ZnSbSe2I (C2/m)

This crystal was derived from CdSbSe2I (C2/m) by replacing Cd by Zn.

We optimised the atoms and lattice with plane-wave HSE06 in VASP, keeping the symmetry. For comparison we relaxed it with r2SCAN (VASP), the machine-learned potential SevenNet-0 and PBEsol (VASP).

Computing times, on virtual CPUs of a shared AMD EPYC server
Method | k-points | One run
HSE06 (VASP) | 4×4×2 | 16 min on 16 CPUs
PBEsol (VASP) | 7×7×3 | 3 min on 2 CPUs
r2SCAN (VASP) | 7×7×3 | 3.5 min on 12 CPUs
SevenNet-0 | n/a | under 1 s on 1 CPU
One run is the wall time to compute the 10-atom cell from scratch, at fixed geometry with those k-points, plus any analysis of its bands, orbitals and charges, which differs between methods. Semilocal runs correct the energies, forces and stresses of HSE06 (VASP) for a coarse k-mesh, and a single run's time leaves them out.

A machine-learned potential finds that this structure, once disturbed, distorts and gains at least 44 meV per atom. Spin-orbit coupling is left out of the properties listed below, though the crystal holds I and Sb. The formation energy's elemental references include the I2 molecule. The HSE06 k-mesh is coarse, which can put its gap about 0.05 eV off.

The crystal is monoclinic, C2/m (No. 12), with a = 13.340 Å, b = 4.002 Å, c = 10.163 Å, β = 91.1°. Its sites are Se 4i (0.0716, 0, 0.7662), 4i (0.6376, 0, 0.0562); Zn 2a (0, 0, 0), 2c (0, 0, 1/2); Sb 4i (0.2953, 0, 0.1802); I 4i (0.3678, 0, 0.5668). Sb has 5 Se at 2.58 to 3.15 Å.

Property | HSE06 | r2SCAN | SevenNet-0 | PBEsol
Band gap (eV) | 1.92 | 1.53 | n/a | 1.17
Formation energy (eV/atom) | −0.473 | −0.498 | −0.428 | −0.441
Volume per atom (Å³) | 27.13 | 27.10 | 29.37 | 25.40
Bulk modulus (GPa) | n/a | n/a | 12 | n/a
Harmonic-mean electron mass (m_e) | n/a | n/a | n/a | 0.258
Harmonic-mean hole mass (m_e) | n/a | n/a | n/a | 0.43

In HSE06 the gap is indirect.

At 0 K, SevenNet-0 finds it unstable, with imaginary vibration at the zone centre (down to 63i cm⁻¹).